Computed properties of V2Mo2Se3Te5 (P3m1)

This crystal was modelled from W2Mo2Se3Te5 (P3m1; itself made from MoTe2 by substitution) by replacing W by V.

The geometry is from rev-vdW-DF2 (VASP, 500 eV cutoff) under symmetry constraints.

Computing times, on virtual CPUs of a shared server
Method | k-points | One run
rev-vdW-DF2 (VASP) | 12×12×1 | 7 min on 16 CPUs
One run is the wall time to compute the 12-atom cell from scratch, at fixed geometry with those k-points, plus any analysis of its bands, orbitals and charges, which differs between methods.

The density of states is a broadened average over interpolated bands, and can be 20% or more from the value at the Fermi level itself. The spins were started parallel, and another order may lie lower.

The crystal is trigonal (P3m1). Its primitive cell in extended XYZ format, in Å:
12
Lattice="3.4633 0 0 -1.7317 2.9993 0 0 0 26.82" pbc="T T T"
Se 1.732 1 1.695
Se 1.732 1 4.796
Se 0 2 25.482
Mo 1.732 1 9.786
Mo 1.732 1 23.885
Te 0 2 7.945
Te 0 2 11.63
Te 0 2 22.023
Te 1.732 1 15.027
Te 1.732 1 18.595
V 0 2 3.247
V 0 2 16.809

Property | rev-vdW-DF2
Formation energy (eV/atom) | −0.412
Spin moment per atom (μB) | 0.14
Volume per atom (Å³) | 23.22
Density of states within 0.4 eV of E_F (states/eV per atom) | 0.42

It has no band gap in rev-vdW-DF2, and the states at the Fermi level are mainly V d.